Relaxed structures: ZrCoNiZn

One point defect at a time was put into ZrCoNiZn: Ni-on-Co antisite; Co-on-Ni antisite; Zr vacancy. The perfect cell has 32 atoms. Its lattice was held, and the atoms relaxed.

ZrCoNiZn (F-43m), relaxed in PBEsol:
{"group": "F-43m", "cell": {"a": 5.985}, "sites": [["Co", "4d", 0.25, 0.25, 0.75], ["Ni", "4c", 0.25, 0.25, 0.25], ["Zn", "4b", 0, 0, 0.5], ["Zr", "4a", 0, 0, 0]]}

A neutral Ni-on-Co antisite in ZrCoNiZn (F-43m), 32-atom cell, spin-polarized, relaxed in PBEsol:
{"group": "F-43m", "cell": {"a": 11.97}, "sites": [["Co", "4c", 0.25, 0.25, 0.25], ["Co", "24f", 0, 0, 0.25], ["Ni", "4a", 0, 0, 0], ["Ni", "4b", 0, 0, 0.5], ["Ni", "4d", 0.25, 0.25, 0.75], ["Ni", "24g", 0.0006, 0.25, 0.25], ["Zn", "16e", 0.1249, 0.1249, 0.8751], ["Zn", "16e", 0.1251, 0.1251, 0.3749], ["Zr", "16e", 0.1246, 0.1246, 0.6246], ["Zr", "16e", 0.1252, 0.1252, 0.1252]]}

A neutral Co-on-Ni antisite in ZrCoNiZn (F-43m), 32-atom cell, spin-polarized, relaxed in PBEsol (doubtful):
{"group": "F-43m", "cell": {"a": 11.97}, "sites": [["Co", "4a", 0, 0, 0], ["Co", "4c", 0.25, 0.25, 0.25], ["Co", "4d", 0.25, 0.25, 0.75], ["Co", "24f", 0, 0, 0.25], ["Ni", "4b", 0, 0, 0.5], ["Ni", "24g", 0, 0.25, 0.25], ["Zn", "16e", 0.125, 0.125, 0.875], ["Zn", "16e", 0.1252, 0.1252, 0.3748], ["Zr", "16e", 0.1241, 0.1241, 0.1241], ["Zr", "16e", 0.1251, 0.1251, 0.6251]]}

A neutral Zr vacancy in ZrCoNiZn (F-43m), 32-atom cell, relaxed in PBEsol:
{"group": "F-43m", "cell": {"a": 11.97}, "sites": [["Co", "16e", 0.1174, 0.1174, 0.1174], ["Co", "16e", 0.1232, 0.1232, 0.6232], ["Ni", "16e", 0.1132, 0.1132, 0.8868], ["Ni", "16e", 0.124, 0.124, 0.376], ["Zn", "4c", 0.25, 0.25, 0.25], ["Zn", "4d", 0.25, 0.25, 0.75], ["Zn", "24f", 0, 0, 0.2496], ["Zr", "4b", 0, 0, 0.5], ["Zr", "24g", 0.0011, 0.25, 0.75]]}
